Computed properties of AgBiSeCl2 (Cmcm)

This crystal was derived from AgBiSCl2 (Cmcm) by replacing S by Se.

How was it computed?
VASP relaxed the cell in rev-vdW-DF2, with PBE PAW potentials (Cl, Se, Ag, Bi_d), a 520 eV cutoff, Gaussian smearing of 0.02 eV. That geometry also served for the hybrid HSE06@PBE (GPAW) and r2SCAN+rVV10 (VASP).

Computing times, on virtual CPUs of a shared Intel Xeon server
Method | k-points | One run
rev-vdW-DF2 (VASP) | 6×6×3 | not given
r2SCAN+rVV10 (VASP) | 6×6×3 | not given
HSE06@PBE (GPAW) | 4×4×2 | 8.1 min on 8 CPUs
One run is the wall time to compute the 10-atom cell from scratch, at fixed geometry with those k-points, plus any analysis of its bands, orbitals and charges, which differs between methods.

Spin-orbit coupling is left out of the properties listed below, though the crystal holds Bi.

Where are the atoms?
The crystal is orthorhombic (Cmcm). Its primitive cell in POSCAR format:
AgBiSeCl2
1.0
2.0457 -6.9748 0
2.0457 6.9748 0
0 0 8.8901
Se Cl Ag Bi
2 4 2 2
Direct
0.0837 0.9163 0.25
0.9163 0.0837 0.75
0.3399 0.6601 0.0623
0.6601 0.3399 0.9377
0.6601 0.3399 0.5623
0.3399 0.6601 0.4377
0 0 0
0 0 0.5
0.7218 0.2782 0.25
0.2782 0.7218 0.75

Ag has 4 Cl at 3.08 and 2 Se at 2.51 Å; Bi has 6 Cl at 2.91 to 3.11 and 2 Se at 2.81 Å.

What does the calculation predict?
Band gap (eV): rev-vdW-DF2 gives 1.09, HSE06@PBE gives 2.16, r2SCAN+rVV10 gives 1.38
Formation energy (eV/atom): rev-vdW-DF2 gives −0.683
Volume per atom (Å³): rev-vdW-DF2 gives 25.37

In rev-vdW-DF2 the gap is direct; the valence edge is mainly Cl p and Ag d; the conduction edge is mainly Bi p.